Relaxed structures: BaSr2CrF8

Films of BaSr2CrF8 with (110) faces were cut to different thicknesses. Each has the bulk's composition, and bare surfaces. Indices refer to the conventional cell of the ordered crystal (P-1). The in-plane lattice was held at the bulk's, and all atoms relaxed.

The (110) surface of BaSr2CrF8 (P-1), 3.5 Å film, spin-polarized, relaxed in HSE06:
12
Lattice="8.2403 0.006 0 -0.4687 6.878 0 0 0 15.54" pbc="T T F"
F 6.21 3.017 6.404
F 7.998 0.133 6.815
F 1.847 3.732 7.226
F 3.126 6.491 7.263
Sr 5.887 1.097 7.592
Cr 3.54 4.582 7.77
Ba 7.66 4.585 7.77
Sr 1.661 1.19 7.948
F 3.953 2.674 8.277
F 5.232 5.433 8.314
F 7.79 2.16 8.725
F 0.869 6.148 9.136

The (110) surface of BaSr2CrF8 (P-1), 3.5 Å film, spin-polarized, relaxed in PBEsol:
12
Lattice="8.1594 0 0 -0.4691 6.814 0 0 0 15.54" pbc="T T F"
F 6.171 2.976 6.401
F 7.924 0.127 6.817
F 1.827 3.699 7.225
F 3.089 6.424 7.283
Sr 5.833 1.08 7.591
Cr 3.501 4.537 7.77
Ba 7.581 4.537 7.77
Sr 1.639 1.18 7.949
F 3.914 2.65 8.257
F 5.175 5.375 8.315
F 7.707 2.133 8.723
F 0.832 6.098 9.139

The (110) surface of BaSr2CrF8 (P-1), 3.5 Å film, spin-polarized, relaxed in r2SCAN:
12
Lattice="8.1854 0.0206 0 -0.4534 6.8344 0 0 0 15.54" pbc="T T F"
F 6.095 3.037 6.443
F 7.937 0.157 6.816
F 1.852 3.712 7.179
F 3.144 6.464 7.236
Sr 5.826 1.089 7.616
Cr 3.524 4.56 7.77
Ba 7.617 4.571 7.77
Sr 1.676 1.197 7.924
F 3.904 2.657 8.304
F 5.196 5.409 8.361
F 7.75 2.15 8.724
F 0.953 6.083 9.097

The (110) surface of BaSr2CrF8 (P-1), 3.5 Å film, spin-polarized, relaxed in r2SCAN+rVV10:
12
Lattice="8.1231 0.0309 0 -0.4412 6.778 0 0 0 15.54" pbc="T T F"
F 5.978 3.056 6.479
F 7.873 0.172 6.814
F 1.848 3.676 7.134
F 3.153 6.426 7.194
Sr 5.765 1.085 7.632
Cr 3.503 4.527 7.77
Ba 7.565 4.543 7.77
Sr 1.682 1.192 7.908
F 3.853 2.629 8.346
F 5.158 5.379 8.406
F 7.698 2.136 8.726
F 1.029 5.999 9.061

The (110) surface of BaSr2CrF8 (P-1), 7.1 Å film, spin-polarized, relaxed in HSE06:
24
Lattice="8.2403 0.006 0 -0.4687 6.878 0 0 0 19.066" pbc="T T F"
F 6.095 3.042 6.478
F 7.98 0.151 6.948
F 1.812 3.723 7.07
F 3.229 6.487 7.186
Sr 5.815 1.086 7.675
Ba 7.635 4.581 7.675
Cr 3.454 4.559 7.774
Sr 1.748 1.237 7.968
F 3.831 2.65 8.289
F 5.114 5.288 8.566
F 7.898 2.217 8.751
F 1.222 5.984 9.028
F 5.746 0.882 10.038
F 7.31 4.655 10.315
F 1.853 1.579 10.5
F 3.136 4.217 10.777
Sr 5.22 5.629 11.098
Cr 3.514 2.307 11.292
Ba 7.573 2.291 11.391
Sr 1.153 5.78 11.391
F 3.739 0.379 11.88
F 5.155 3.143 11.996
F 7.227 6.722 12.118
F 0.872 3.824 12.588

The (110) surface of BaSr2CrF8 (P-1), 7.1 Å film, spin-polarized, relaxed in PBEsol:
24
Lattice="8.1594 0 0 -0.4691 6.814 0 0 0 19.066" pbc="T T F"
F 6.067 3.002 6.488
F 7.925 0.153 6.969
F 1.805 3.693 7.091
F 3.194 6.426 7.221
Sr 5.774 1.07 7.686
Ba 7.566 4.537 7.692
Cr 3.426 4.522 7.791
Sr 1.743 1.232 7.992
F 3.813 2.64 8.29
F 5.075 5.243 8.567
F 7.822 2.191 8.766
F 1.205 5.929 9.037
F 5.688 0.868 10.029
F 7.231 4.606 10.3
F 1.819 1.554 10.499
F 3.081 4.157 10.776
Sr 5.151 5.565 11.074
Cr 3.468 2.275 11.275
Ba 7.487 2.26 11.374
Sr 1.12 5.727 11.38
F 3.7 0.371 11.845
F 5.089 3.104 11.975
F 7.129 6.644 12.097
F 0.827 3.795 12.578

The (110) surface of BaSr2CrF8 (P-1), 7.1 Å film, spin-polarized, relaxed in r2SCAN:
24
Lattice="8.1854 0.0206 0 -0.4534 6.8344 0 0 0 19.066" pbc="T T F"
F 5.985 3.052 6.507
F 7.929 0.182 6.943
F 1.819 3.686 7.095
F 3.215 6.46 7.208
Sr 5.763 1.082 7.704
Ba 7.58 4.565 7.67
Cr 3.432 4.543 7.832
Sr 1.748 1.233 7.957
F 3.816 2.643 8.366
F 5.094 5.295 8.598
F 7.831 2.204 8.759
F 1.252 5.918 8.997
F 5.681 0.918 10.069
F 7.288 4.653 10.307
F 1.839 1.54 10.468
F 3.117 4.193 10.7
Sr 5.186 5.603 11.109
Cr 3.501 2.293 11.234
Ba 7.538 2.291 11.396
Sr 1.17 5.754 11.362
F 3.718 0.376 11.858
F 5.114 3.15 11.971
F 7.19 6.674 12.123
F 0.948 3.784 12.559

The (110) surface of BaSr2CrF8 (P-1), 7.1 Å film, spin-polarized, relaxed in r2SCAN+rVV10:
24
Lattice="8.1231 0.0309 0 -0.4412 6.778 0 0 0 19.066" pbc="T T F"
F 5.881 3.058 6.534
F 7.865 0.198 6.935
F 1.81 3.644 7.091
F 3.198 6.42 7.197
Sr 5.707 1.078 7.721
Ba 7.52 4.536 7.671
Sr 1.739 1.22 7.948
Cr 3.406 4.512 7.853
F 3.785 2.619 8.412
F 5.063 5.281 8.618
F 7.762 2.186 8.767
F 1.278 5.845 8.979
F 5.611 0.944 10.087
F 7.25 4.634 10.299
F 1.826 1.508 10.448
F 3.104 4.17 10.654
Sr 5.15 5.569 11.118
Cr 3.483 2.277 11.213
Sr 1.182 5.711 11.345
Ba 7.492 2.284 11.396
F 3.691 0.369 11.869
F 5.079 3.145 11.975
F 7.147 6.622 12.131
F 1.008 3.731 12.532

The (110) surface of BaSr2CrF8 (P-1), 10.6 Å film, spin-polarized, relaxed in HSE06:
36
Lattice="8.2403 0.006 0 -0.4687 6.878 0 0 0 22.592" pbc="T T F"
F 6.084 3.044 6.465
F 7.973 0.138 6.905
F 1.804 3.723 7.068
F 3.219 6.471 7.175
Sr 5.805 1.073 7.645
Ba 7.619 4.588 7.675
Cr 3.46 4.543 7.76
Sr 1.74 1.222 7.921
F 3.828 2.626 8.26
F 5.121 5.271 8.541
F 7.878 2.215 8.676
F 1.191 5.993 9.036
F 5.768 0.869 10.024
F 1.802 1.584 10.436
F 7.308 4.678 10.394
F 3.167 4.202 10.763
Sr 5.191 5.649 11.171
Cr 3.428 2.284 11.296
Ba 7.548 2.287 11.296
Sr 1.196 5.796 11.421
F 3.688 0.365 11.829
F 5.053 2.984 12.156
F 7.319 6.774 12.198
F 1.088 3.699 12.568
F 5.195 5.453 13.556
F 7.217 2.358 13.916
F 1.266 6.175 14.051
F 3.028 1.942 14.332
Sr 5.115 3.346 14.671
Cr 3.396 0.025 14.832
Sr 1.05 3.495 14.947
Ba 7.008 6.864 14.917
F 3.168 4.975 15.417
F 5.052 0.845 15.524
F 7.123 4.436 15.687
F 0.772 1.524 16.127

The (110) surface of BaSr2CrF8 (P-1), 10.6 Å film, spin-polarized, relaxed in PBEsol:
36
Lattice="8.1594 0 0 -0.4691 6.814 0 0 0 22.592" pbc="T T F"
F 6.057 3.009 6.497
F 7.919 0.143 6.939
F 1.8 3.697 7.106
F 3.19 6.413 7.227
Sr 5.769 1.059 7.673
Ba 7.554 4.548 7.713
Cr 3.436 4.508 7.795
Sr 1.74 1.22 7.956
F 3.812 2.618 8.28
F 5.084 5.228 8.564
F 7.811 2.191 8.705
F 1.181 5.946 9.061
F 5.72 0.853 10.032
F 7.241 4.635 10.393
F 1.781 1.563 10.451
F 3.122 4.152 10.774
Sr 5.135 5.586 11.168
Cr 3.392 2.26 11.296
Ba 7.472 2.26 11.296
Sr 1.181 5.747 11.424
F 3.663 0.368 11.818
F 5.004 2.957 12.141
F 7.234 6.699 12.199
F 1.065 3.667 12.56
F 5.135 5.388 13.531
F 7.134 2.329 13.887
F 1.231 6.106 14.028
F 2.972 1.902 14.312
Sr 5.045 3.3 14.636
Cr 3.349 0.012 14.797
Sr 1.016 3.461 14.919
Ba 6.921 6.786 14.879
F 3.126 4.921 15.365
F 4.985 0.823 15.486
F 7.025 4.377 15.653
F 0.728 1.511 16.095

The (110) surface of BaSr2CrF8 (P-1), 10.6 Å film, spin-polarized, relaxed in r2SCAN:
36
Lattice="8.1854 0.0206 0 -0.4534 6.8344 0 0 0 22.592" pbc="T T F"
F 5.975 3.058 6.506
F 7.923 0.172 6.911
F 1.809 3.688 7.097
F 3.207 6.444 7.201
Sr 5.751 1.07 7.678
Ba 7.568 4.576 7.679
Cr 3.437 4.528 7.821
Sr 1.746 1.219 7.928
F 3.81 2.624 8.342
F 5.095 5.275 8.589
F 7.816 2.202 8.688
F 1.232 5.927 9.016
F 5.689 0.895 10.057
F 1.795 1.534 10.442
F 7.288 4.684 10.381
F 3.139 4.18 10.726
Sr 5.158 5.617 11.187
Cr 3.409 2.276 11.296
Ba 7.502 2.286 11.296
Sr 1.207 5.769 11.405
F 3.679 0.371 11.866
F 5.023 3.018 12.15
F 7.262 6.723 12.211
F 1.129 3.656 12.535
F 5.132 5.459 13.576
F 7.187 2.37 13.904
F 1.269 6.111 14.003
F 3.008 1.928 14.25
Sr 5.072 3.332 14.664
Cr 3.381 0.024 14.771
Sr 1.067 3.482 14.914
Ba 6.982 6.83 14.913
F 3.158 4.941 15.391
F 5.009 0.864 15.495
F 7.08 4.4 15.681
F 0.843 1.494 16.086

The (110) surface of BaSr2CrF8 (P-1), 10.6 Å film, spin-polarized, relaxed in r2SCAN+rVV10:
36
Lattice="8.1231 0.0309 0 -0.4412 6.778 0 0 0 22.592" pbc="T T F"
F 5.863 3.064 6.544
F 7.856 0.187 6.912
F 1.797 3.642 7.101
F 3.187 6.401 7.195
Sr 5.689 1.063 7.704
Ba 7.505 4.546 7.687
Sr 1.735 1.205 7.932
Cr 3.406 4.494 7.853
F 3.773 2.599 8.403
F 5.058 5.258 8.62
F 7.746 2.182 8.701
F 1.26 5.849 9.004
F 5.612 0.916 10.08
F 1.78 1.494 10.442
F 7.247 4.666 10.372
F 3.116 4.157 10.7
Sr 5.12 5.576 11.2
Cr 3.386 2.261 11.296
Ba 7.447 2.277 11.296
Sr 1.211 5.725 11.392
F 3.656 0.366 11.892
F 4.992 3.029 12.15
F 7.206 6.666 12.22
F 1.16 3.607 12.512
F 5.07 5.452 13.588
F 7.149 2.372 13.891
F 1.273 6.043 13.972
F 2.999 1.924 14.189
Cr 3.365 0.028 14.739
Sr 5.036 3.318 14.66
Sr 1.082 3.46 14.888
Ba 6.949 6.786 14.905
F 3.143 4.9 15.397
F 4.975 0.881 15.491
F 7.039 4.367 15.68
F 0.908 1.459 16.048
